Relaxed structures: SrH4N2

Films of SrH4N2 with (001) faces were cut to different thicknesses. Each has the bulk's composition, and bare surfaces. The in-plane lattice was held at the bulk's, and all atoms relaxed.

SrH4N2 (I41/amd), relaxed in HSE06 (VASP):
{"group": "I4_1/amd", "origin": 2, "cell": {"a": 5.477, "c": 11.115}, "sites": [["H", "16h", 0, 0.1031, 0.0829], ["N", "8e", 0, 0.25, 0.1395], ["Sr", "4b", 0, 0.25, 0.375]]}

SrH4N2 (I41/amd), relaxed in PBEsol (VASP):
{"group": "I4_1/amd", "origin": 2, "cell": {"a": 5.424, "c": 10.914}, "sites": [["H", "16h", 0, 0.0999, 0.0787], ["N", "8e", 0, 0.25, 0.1371], ["Sr", "4b", 0, 0.25, 0.375]]}

SrH4N2 (I41/amd), relaxed in r2SCAN (VASP):
{"group": "I4_1/amd", "origin": 2, "cell": {"a": 5.453, "c": 11.056}, "sites": [["H", "16h", 0, 0.1023, 0.0807], ["N", "8e", 0, 0.25, 0.1381], ["Sr", "4b", 0, 0.25, 0.375]]}

SrH4N2 (I41/amd), relaxed in optPBE-vdW (VASP):
{"group": "I4_1/amd", "origin": 2, "cell": {"a": 5.5, "c": 11.038}, "sites": [["H", "16h", 0, 0.1024, 0.0787], ["N", "8e", 0, 0.25, 0.1364], ["Sr", "4b", 0, 0.25, 0.375]]}

The (001) surface of SrH4N2 (I41/amd), 5.5 Å film, relaxed in HSE06 (VASP):
14
Lattice="5.4762 0.0001 0 -0.0001 5.4762 0 0 0 16.7409" pbc="T T F"
H 0.813 0 6.502
H 4.664 0 6.502
N 2.738 2.738 6.902
N 0 0 7.12
Sr 0 2.738 7.068
H 2.738 1.936 7.541
H 2.738 3.54 7.541
H 2.738 0.802 9.2
H 2.738 4.675 9.2
N 0 2.738 9.621
Sr 0 0 9.673
N 2.738 0 9.839
H 0.812 2.738 10.239
H 4.664 2.738 10.239

The (001) surface of SrH4N2 (I41/amd), 5.5 Å film, relaxed in PBEsol (VASP):
14
Lattice="5.424 0.0001 0 -0.0001 5.424 0 0 0 16.7409" pbc="T T F"
H 0.823 0 6.507
H 4.601 0 6.507
N 2.712 2.712 6.939
N 0 0 7.131
Sr 0 2.712 7.084
H 2.712 1.901 7.588
H 2.712 3.523 7.588
H 2.712 0.811 9.153
H 2.712 4.613 9.153
N 0 2.712 9.61
Sr 0 0 9.657
N 2.712 0 9.801
H 0.823 2.712 10.234
H 4.601 2.712 10.234

The (001) surface of SrH4N2 (I41/amd), 5.5 Å film, relaxed in r2SCAN (VASP):
14
Lattice="5.4531 0.0001 0 -0.0001 5.4531 0 0 0 16.7409" pbc="T T F"
H 0.814 0 6.501
H 4.639 0 6.501
N 2.726 2.727 6.901
N 0 0 7.123
Sr 0 2.727 7.061
H 2.727 1.924 7.545
H 2.726 3.529 7.545
H 2.727 0.803 9.196
H 2.726 4.65 9.196
N 0 2.727 9.618
Sr 0 0 9.68
N 2.727 0 9.84
H 0.814 2.727 10.24
H 4.639 2.727 10.24

The (001) surface of SrH4N2 (I41/amd), 5.5 Å film, relaxed in optPBE-vdW (VASP):
14
Lattice="5.4999 0.0001 0 -0.0001 5.4999 0 0 0 16.7409" pbc="T T F"
H 0.82 0 6.481
H 4.68 0 6.481
N 2.75 2.75 6.903
N 0 0 7.107
Sr 0 2.75 7.059
H 2.75 1.941 7.55
H 2.75 3.559 7.55
H 2.75 0.809 9.191
H 2.75 4.691 9.191
N 0 2.75 9.634
Sr 0 0 9.682
N 2.75 0 9.838
H 0.82 2.75 10.26
H 4.68 2.75 10.26

The (001) surface of SrH4N2 (I41/amd), 8.2 Å film, relaxed in HSE06 (VASP):
21
Lattice="5.4762 0.0001 0 -0.0001 5.4762 0 0 0 19.4691" pbc="T T F"
H 0.81 0 6.464
H 4.666 0 6.464
N 2.738 2.738 6.92
Sr 0 2.738 7.036
N 0 0 7.087
H 2.738 1.936 7.558
H 2.738 3.541 7.558
H 2.738 0.807 9.285
H 2.738 4.669 9.285
N 0 2.738 9.559
Sr 0 0 9.735
N 2.738 0 9.91
H 0.807 2.738 10.184
H 4.669 2.738 10.184
H 1.936 2.738 11.912
H 3.541 2.738 11.912
N 0 0 12.382
Sr 2.738 0 12.433
N 2.738 2.738 12.549
H 0 0.81 13.005
H 0 4.666 13.005

The (001) surface of SrH4N2 (I41/amd), 8.2 Å film, relaxed in PBEsol (VASP):
21
Lattice="5.424 0.0001 0 -0.0001 5.424 0 0 0 19.4691" pbc="T T F"
H 0.819 0 6.482
H 4.605 0 6.482
N 2.712 2.712 6.99
N 0 0 7.112
Sr 0 2.712 7.075
H 2.712 1.9 7.637
H 2.712 3.524 7.637
H 2.712 0.818 9.263
H 2.712 4.606 9.263
N 0 2.712 9.574
Sr 0 0 9.735
N 2.712 0 9.895
H 0.818 2.712 10.207
H 4.606 2.712 10.207
H 1.9 2.712 11.832
H 3.524 2.712 11.832
N 0 0 12.357
Sr 2.712 0 12.394
N 2.712 2.712 12.479
H 0 0.819 12.987
H 0 4.605 12.987

The (001) surface of SrH4N2 (I41/amd), 8.2 Å film, relaxed in r2SCAN (VASP):
21
Lattice="5.4531 0.0001 0 -0.0001 5.4531 0 0 0 19.4691" pbc="T T F"
H 0.811 0 6.459
H 4.642 0 6.459
N 2.726 2.727 6.932
Sr 0 2.727 7.032
N 0 0 7.086
H 2.727 1.923 7.575
H 2.726 3.53 7.575
H 2.727 0.808 9.279
H 2.726 4.645 9.279
N 0 2.727 9.56
Sr 0 0 9.735
N 2.727 0 9.909
H 0.808 2.727 10.19
H 4.645 2.727 10.19
H 1.923 2.727 11.894
H 3.53 2.727 11.894
N 0 0 12.383
Sr 2.727 0 12.437
N 2.726 2.727 12.537
H 0 0.811 13.011
H 0 4.642 13.011

The (001) surface of SrH4N2 (I41/amd), 8.2 Å film, relaxed in optPBE-vdW (VASP):
21
Lattice="5.4999 0.0001 0 -0.0001 5.4999 0 0 0 19.4691" pbc="T T F"
H 0.817 0 6.436
H 4.683 0 6.436
N 2.75 2.75 6.944
Sr 0 2.75 7.029
N 0 0 7.068
H 2.75 1.94 7.589
H 2.75 3.56 7.589
H 2.75 0.814 9.267
H 2.75 4.686 9.267
N 0 2.75 9.57
Sr 0 0 9.735
N 2.75 0 9.899
H 0.814 2.75 10.202
H 4.685 2.75 10.202
H 1.94 2.75 11.88
H 3.56 2.75 11.88
N 0 0 12.402
Sr 2.75 0 12.441
N 2.75 2.75 12.525
H 0 0.817 13.033
H 0 4.683 13.033

The (001) surface of SrH4N2 (I41/amd), 10.9 Å film, relaxed in HSE06 (VASP):
28
Lattice="5.4762 0.0001 0 -0.0001 5.4762 0 0 0 22.1973" pbc="T T F"
H 0.81 0 6.417
H 4.666 0 6.417
N 2.738 2.738 6.898
N 0 0 7.04
Sr 0 2.738 7.003
H 2.738 1.935 7.536
H 2.738 3.541 7.536
H 2.738 0.804 9.264
H 2.738 4.672 9.264
N 0 2.738 9.534
Sr 0 0 9.695
N 2.738 0 9.894
H 0.808 2.738 10.157
H 4.668 2.738 10.157
H 1.93 2.738 12.04
H 3.546 2.738 12.04
N 0 0 12.303
Sr 2.738 0 12.502
N 2.738 2.738 12.663
H 0 0.804 12.934
H 0 4.672 12.934
H 0 1.935 14.661
H 0 3.541 14.661
N 2.738 0 15.157
Sr 2.738 2.738 15.194
N 0 2.738 15.299
H 1.928 0 15.78
H 3.548 0 15.78

The (001) surface of SrH4N2 (I41/amd), 10.9 Å film, relaxed in PBEsol (VASP):
28
Lattice="5.424 0.0001 0 -0.0001 5.424 0 0 0 22.1973" pbc="T T F"
H 0.819 0 6.461
H 4.605 0 6.461
N 2.712 2.712 6.993
N 0 0 7.091
Sr 0 2.712 7.071
H 2.712 1.9 7.64
H 2.712 3.524 7.64
H 2.712 0.814 9.251
H 2.712 4.611 9.251
N 0 2.712 9.579
Sr 0 0 9.719
N 2.712 0 9.891
H 0.818 2.712 10.21
H 4.606 2.712 10.21
H 1.894 2.712 11.988
H 3.53 2.712 11.988
N 0 0 12.307
Sr 2.712 0 12.478
N 2.712 2.712 12.618
H 0 0.814 12.946
H 0 4.61 12.946
H 0 1.9 14.558
H 0 3.524 14.558
N 2.712 0 15.106
Sr 2.712 2.712 15.127
N 0 2.712 15.204
H 1.893 0 15.736
H 3.531 0 15.736

The (001) surface of SrH4N2 (I41/amd), 10.9 Å film, relaxed in r2SCAN (VASP):
28
Lattice="5.4531 0.0001 0 -0.0001 5.4531 0 0 0 22.1973" pbc="T T F"
H 0.811 0 6.423
H 4.642 0 6.423
N 2.726 2.727 6.918
Sr 0 2.727 7.011
N 0 0 7.051
H 2.727 1.923 7.56
H 2.726 3.53 7.56
H 2.727 0.805 9.249
H 2.726 4.649 9.249
N 0 2.727 9.549
Sr 0 0 9.702
N 2.727 0 9.885
H 0.809 2.727 10.177
H 4.644 2.727 10.177
H 1.918 2.727 12.02
H 3.535 2.727 12.02
N 0 0 12.313
Sr 2.727 0 12.495
N 2.726 2.727 12.648
H 0 0.805 12.948
H 0 4.649 12.948
H 0 1.923 14.637
H 0 3.53 14.637
N 2.727 0 15.146
Sr 2.726 2.727 15.186
N 0 2.727 15.28
H 1.916 0 15.774
H 3.537 0 15.774

The (001) surface of SrH4N2 (I41/amd), 10.9 Å film, relaxed in optPBE-vdW (VASP):
28
Lattice="5.4999 0.0001 0 -0.0001 5.4999 0 0 0 22.1973" pbc="T T F"
H 0.817 0 6.398
H 4.683 0 6.398
N 2.75 2.75 6.931
N 0 0 7.029
Sr 0 2.75 7.011
H 2.75 1.94 7.576
H 2.75 3.56 7.576
H 2.75 0.811 9.237
H 2.75 4.689 9.237
N 0 2.75 9.564
Sr 0 0 9.7
N 2.75 0 9.876
H 0.815 2.75 10.196
H 4.685 2.75 10.196
H 1.935 2.75 12.001
H 3.565 2.75 12.001
N 0 0 12.322
Sr 2.75 0 12.497
N 2.75 2.75 12.633
H 0 0.811 12.96
H 0 4.689 12.96
H 0 1.94 14.621
H 0 3.56 14.621
N 2.75 0 15.168
Sr 2.75 2.75 15.187
N 0 2.75 15.266
H 1.933 0 15.8
H 3.567 0 15.8

The (001) surface of SrH4N2 (I41/amd), 13.6 Å film, relaxed in HSE06 (VASP):
35
Lattice="5.4762 0.0001 0 -0.0001 5.4762 0 0 0 24.9255" pbc="T T F"
H 0.81 0 6.399
H 4.666 0 6.399
N 2.738 2.738 6.869
N 0 0 7.022
Sr 0 2.738 6.981
H 2.738 1.935 7.507
H 2.738 3.541 7.507
H 2.738 0.804 9.221
H 2.738 4.673 9.221
N 0 2.738 9.513
Sr 0 0 9.67
N 2.738 0 9.851
H 0.808 2.738 10.136
H 4.668 2.738 10.136
H 1.934 2.738 12.006
H 3.542 2.738 12.006
N 0 0 12.29
Sr 2.738 0 12.463
N 2.738 2.738 12.635
H 0 0.804 12.92
H 0 4.672 12.92
H 0 1.93 14.79
H 0 3.546 14.79
N 2.738 0 15.074
Sr 2.738 2.738 15.256
N 0 2.738 15.413
H 1.935 0 15.705
H 3.542 0 15.705
H 0.803 0 17.419
H 4.673 0 17.419
Sr 0 2.738 17.945
N 2.738 2.738 17.904
N 0 0 18.056
H 2.738 1.928 18.526
H 2.738 3.548 18.526

The (001) surface of SrH4N2 (I41/amd), 13.6 Å film, relaxed in PBEsol (VASP):
35
Lattice="5.424 0.0001 0 -0.0001 5.424 0 0 0 24.9255" pbc="T T F"
H 0.819 0 6.458
H 4.605 0 6.458
N 2.712 2.712 6.98
N 0 0 7.088
Sr 0 2.712 7.064
H 2.712 1.9 7.627
H 2.712 3.524 7.627
H 2.712 0.814 9.233
H 2.712 4.61 9.233
N 0 2.712 9.573
Sr 0 0 9.712
N 2.712 0 9.872
H 0.819 2.712 10.203
H 4.605 2.712 10.203
H 1.898 2.712 11.975
H 3.526 2.712 11.975
N 0 0 12.312
Sr 2.712 0 12.463
N 2.712 2.712 12.613
H 0 0.814 12.95
H 0 4.61 12.95
H 0 1.893 14.722
H 0 3.531 14.722
N 2.712 0 15.053
Sr 2.712 2.712 15.213
N 0 2.712 15.352
H 1.898 0 15.693
H 3.526 0 15.693
H 0.812 0 17.299
H 4.612 0 17.299
N 2.712 2.712 17.838
N 0 0 17.946
Sr 0 2.712 17.862
H 2.712 1.893 18.467
H 2.712 3.531 18.467

The (001) surface of SrH4N2 (I41/amd), 13.6 Å film, relaxed in r2SCAN (VASP):
35
Lattice="5.4531 0.0001 0 -0.0001 5.4531 0 0 0 24.9255" pbc="T T F"
H 0.811 0 6.407
H 4.642 0 6.407
N 2.726 2.727 6.899
N 0 0 7.034
Sr 0 2.727 6.993
H 2.727 1.923 7.542
H 2.726 3.53 7.542
H 2.727 0.805 9.216
H 2.726 4.649 9.216
N 0 2.727 9.532
Sr 0 0 9.682
N 2.727 0 9.851
H 0.809 2.727 10.159
H 4.644 2.727 10.159
H 1.921 2.727 11.986
H 3.532 2.727 11.986
N 0 0 12.305
Sr 2.727 0 12.463
N 2.726 2.727 12.621
H 0 0.805 12.939
H 0 4.648 12.939
H 0 1.917 14.766
H 0 3.536 14.766
N 2.727 0 15.074
Sr 2.726 2.727 15.243
N 0 2.727 15.394
H 1.922 0 15.71
H 3.531 0 15.71
H 0.804 0 17.384
H 4.65 0 17.384
Sr 0 2.727 17.932
N 2.726 2.727 17.891
N 0 0 18.026
H 2.727 1.916 18.519
H 2.726 3.538 18.519

The (001) surface of SrH4N2 (I41/amd), 13.6 Å film, relaxed in optPBE-vdW (VASP):
35
Lattice="5.4999 0.0001 0 -0.0001 5.4999 0 0 0 24.9255" pbc="T T F"
H 0.817 0 6.381
H 4.683 0 6.381
N 2.75 2.75 6.899
N 0 0 7.012
Sr 0 2.75 6.989
H 2.75 1.94 7.544
H 2.75 3.56 7.544
H 2.75 0.811 9.2
H 2.75 4.689 9.2
N 0 2.75 9.544
Sr 0 0 9.68
N 2.75 0 9.839
H 0.815 2.75 10.176
H 4.685 2.75 10.176
H 1.939 2.75 11.969
H 3.561 2.75 11.969
N 0 0 12.319
Sr 2.75 0 12.463
N 2.75 2.75 12.607
H 0 0.811 12.957
H 0 4.689 12.957
H 0 1.935 14.75
H 0 3.565 14.75
N 2.75 0 15.087
Sr 2.75 2.75 15.245
N 0 2.75 15.381
H 1.939 0 15.726
H 3.561 0 15.726
H 0.81 0 17.381
H 4.69 0 17.381
Sr 0 2.75 17.936
N 2.75 2.75 17.913
N 0 0 18.026
H 2.75 1.933 18.544
H 2.75 3.567 18.544
